Relaxed structures: HfTiC2

One point defect at a time was put into HfTiC2: Ti vacancy; Ti-on-Hf antisite. The perfect cell has 32 atoms. Its lattice was held, and the atoms relaxed.

HfTiC2 (P4/mmm), relaxed in r2SCAN (VASP):
{"group": "P4/mmm", "cell": {"a": 3.187, "c": 4.492}, "sites": [["C", "1b", 0, 0, 0.5], ["C", "1c", 0.5, 0.5, 0], ["Hf", "1d", 0.5, 0.5, 0.5], ["Ti", "1a", 0, 0, 0]]}

A neutral Ti vacancy in HfTiC2 (P4/mmm), 32-atom cell, relaxed in r2SCAN (VASP):
{"group": "I4/mmm", "cell": {"a": 9.015, "c": 8.985}, "sites": [["C", "4d", 0, 0.5, 0.25], ["C", "4e", 0, 0, 0.267], ["C", "8f", 0.25, 0.25, 0.25], ["C", "8i", 0, 0.2641, 0], ["C", "8j", 0, 0.2508, 0.5], ["Hf", "16n", 0, 0.2481, 0.2481], ["Ti", "2b", 0, 0, 0.5], ["Ti", "4c", 0, 0.5, 0], ["Ti", "8h", 0.249, 0.249, 0]]}

A neutral Ti vacancy in HfTiC2 (P4/mmm), 32-atom cell, relaxed in PBEsol (VASP):
{"group": "I4/mmm", "cell": {"a": 8.949, "c": 8.918}, "sites": [["C", "4d", 0, 0.5, 0.25], ["C", "4e", 0, 0, 0.266], ["C", "8f", 0.25, 0.25, 0.25], ["C", "8i", 0, 0.263, 0], ["C", "8j", 0, 0.2507, 0.5], ["Hf", "16n", 0, 0.2484, 0.2484], ["Ti", "2b", 0, 0, 0.5], ["Ti", "4c", 0, 0.5, 0], ["Ti", "8h", 0.2494, 0.2494, 0]]}

A neutral Ti-on-Hf antisite in HfTiC2 (P4/mmm), 32-atom cell, relaxed in r2SCAN (VASP):
{"group": "I4/mmm", "cell": {"a": 9.015, "c": 8.985}, "sites": [["C", "4d", 0, 0.5, 0.25], ["C", "4e", 0, 0, 0.2454], ["C", "8f", 0.25, 0.25, 0.25], ["C", "8i", 0, 0.2457, 0], ["C", "8j", 0, 0.2499, 0.5], ["Hf", "2b", 0, 0, 0.5], ["Hf", "4c", 0, 0.5, 0], ["Hf", "8h", 0.2491, 0.2491, 0], ["Ti", "2a", 0, 0, 0], ["Ti", "16n", 0, 0.2488, 0.2489]]}

A neutral Ti-on-Hf antisite in HfTiC2 (P4/mmm), 32-atom cell, relaxed in PBEsol (VASP):
{"group": "I4/mmm", "cell": {"a": 8.949, "c": 8.918}, "sites": [["C", "4d", 0, 0.5, 0.25], ["C", "4e", 0, 0, 0.2451], ["C", "8f", 0.25, 0.25, 0.25], ["C", "8i", 0, 0.2453, 0], ["C", "8j", 0, 0.2499, 0.5], ["Hf", "2b", 0, 0, 0.5], ["Hf", "4c", 0, 0.5, 0], ["Hf", "8h", 0.2491, 0.2491, 0], ["Ti", "2a", 0, 0, 0], ["Ti", "16n", 0, 0.2488, 0.2489]]}
